Tetragonal Co3Pt2Ni2 from first principles

The starting structure is that of Ni (Fm-3m), with 3/7 of the Ni replaced by Co and 2/7 of the Ni replaced by Pt in one ordered arrangement.

We optimised the atoms and lattice with plane-wave PBE in VASP, keeping the symmetry. We then ran r2SCAN (VASP) on the result. For comparison we relaxed it with the machine-learned potential PET-OMat-S.

Computing times, on virtual CPUs of a shared server
Method | k-points | One run
PBE (VASP) | 14×14×14 | 3 min on 8 CPUs
r2SCAN (VASP) | 14×14×14 | 11 min on 12 CPUs
PET-OMat-S | n/a | under 1 s on 1 CPU
One run is the wall time to compute the 7-atom cell from scratch, at fixed geometry with those k-points, plus any analysis of its bands, orbitals and charges, which differs between methods.

The density of states is a broadened average over interpolated bands, and can be 20% or more from the value at the Fermi level itself. The spins were started parallel, and another order may lie lower. The k-mesh alone can make changes of about 3% in the density of states, so its trend here is hardly resolved.

{"space_group": "I4/mmm (No. 139)", "abc_angstrom": [2.652, 2.652, 24.687], "angles": [90, 90, 90], "sites": [["Co", "4e", 0, 0, 0.4351], ["Co", "2a", 0, 0, 0], ["Ni", "4e", 0, 0, 0.283], ["Pt", "4e", 0, 0, 0.1409]]}

Formation energy (eV/atom): PBE gives −0.029, PET-OMat-S gives −0.033
Bulk modulus (GPa): PET-OMat-S gives 201
Density of states within 0.4 eV of E_F (states/eV per atom): PBE gives 1.29, r2SCAN gives 0.99

At 0 K, PET-OMat-S finds no imaginary vibration at the zone centre.